Sc3AlInN5 (P2/m)

Sc3AlInN5 was modelled from Sc3In2N5 (R-3m; itself made from ScN by substitution) by replacing 50% of the In by Al in an ordered pattern.

How was it computed?
PBEsol: plane-wave DFT (VASP), gave the structure
HSEsol: hybrid DFT (VASP), at the PBEsol geometry

Computing times, on virtual CPUs of a shared server
Method | k-points | One run
PBEsol (VASP) | 7×4×2 | 4.2 min on 2 CPUs
LAK (VASP) | 7×4×2 | 5 min on 8 CPUs
HSEsol (VASP) | 4×2×1 | 5.9 min on 8 CPUs
One run is the wall time to compute the 20-atom cell from scratch, at fixed geometry with those k-points, plus any analysis of its bands, orbitals and charges, which differs between methods.

The HSEsol k-mesh misses a band edge, which was reached by a step of 0.12 eV along the PBEsol bands.

What does the calculation predict?
Band gap (eV): PBEsol gives 0.89, HSEsol gives 1.98
Formation energy (eV/atom): PBEsol gives −1.412
Volume per atom (Å³): PBEsol gives 10.94

In PBEsol the gap is nearly direct in this ordered cell; the valence edge is mainly N p; the conduction edge is mainly Sc d.

What is known of its stability?
At 0 K, the machine-learned potential PET-MAD-S 1.6 finds no imaginary vibration in a supercell of 80 atoms. Its PBEsol energy of mixing from Sc3In2N5 and Sc3Al2N5 in the R-3m structure is +41 meV/atom.

Where are the atoms?
The crystal is monoclinic (P2/m). Its primitive cell in fractional coordinates:
a, b, c = 3.158, 5.472, 12.784 Å; α, β, γ = 97.96°, 90°, 90°
N 0 0.8166 0.4001
N 0.5 0.2867 0.3981
N 0 0.1834 0.5999
N 0.5 0.7133 0.6019
N 0.5 0.0839 0.7947
N 0 0.6196 0.7989
N 0 0 0
N 0.5 0.5 0
N 0.5 0.9161 0.2053
N 0 0.3804 0.2011
Sc 0.5 0 0.5
Sc 0 0.5 0.5
Sc 0 0.2972 0.8973
Sc 0.5 0.8013 0.8977
Sc 0 0.7028 0.1027
Sc 0.5 0.1987 0.1023
Al 0 0.0994 0.301
Al 0 0.9006 0.699
In 0.5 0.5994 0.3007
In 0.5 0.4006 0.6993